Crystal record: Sb2WO6 (Aea2)

The starting structure is that of Bi2WO6 (Aea2), with Bi replaced by Sb.

How was it computed?
We optimised the atoms and lattice with plane-wave LDA in our DFT code, keeping the symmetry. We then ran the hybrid HSE06 (VASP) on the result.

Computing times, on virtual CPUs of a shared Intel Xeon (Granite Rapids) server
Method | k-points | One run
LDA (our DFT code) | 4×4×4 | 2.4 min on 1 CPU
r2SCAN (VASP) | 4×4×4 | not given
HSE06 (VASP) | 2×2×2 | not given
One run is the wall time to compute the 18-atom cell from scratch, at fixed geometry with those k-points, plus any analysis of its bands, orbitals and charges, which differs between methods.

A machine-learned potential finds that this structure, once disturbed, distorts and gains at least 19 meV per atom. Spin-orbit coupling is left out of the properties listed below, though the crystal holds W. In LDA, the valence edge lies off the points of symmetry and was only roughly located, which at times puts the hole mass 10% or more off.

Where are the atoms?
The crystal is orthorhombic (Aea2). Its primitive cell in extended XYZ format, in Å:
18
Lattice="5.2899 0 0 0 -8.2849 -2.6838 0 8.2849 -2.6838" pbc="T T T"
O 2.128 -1.785 -2.326
O 3.162 1.785 -2.326
O 0.517 6.5 -2.326
O 4.773 -6.5 -2.326
O 1.323 0.374 -1.127
O 3.967 -0.374 -1.127
O 4.252 3.972 -1.346
O 1.038 -3.972 -1.346
O 3.683 3.972 -4.03
O 1.607 -3.972 -4.03
O 3.968 -0.374 -3.811
O 1.322 0.374 -3.811
Sb 0.219 -2.867 -3.028
Sb 5.071 2.867 -3.028
Sb 2.426 5.418 -3.028
Sb 2.864 -5.418 -3.028
W 2.645 0 -2.649
W 0 0 -5.333

What does the calculation predict?
Property | LDA | HSE06
Band gap (eV) | 1.13 | 1.91
Formation energy (eV/atom) | −1.986 | n/a
Volume per atom (Å³) | 13.07 | n/a
Harmonic-mean hole mass (m_e) | 1.91 | n/a

In LDA the gap is indirect; the valence edge is mainly O p and Sb s; the conduction edge is mainly W d and O p. The machine-learned potential MACE-MPA-0+D3(BJ) disagrees on the volume per atom, giving 14.24 Å³.

What has been measured?
A sample of this composition has been made, with a cell that fits P1 (quoted by Karmakar et al., 2021).

What is known of its stability?
At 0 K, LDA finds a vibration that is very soft or unstable.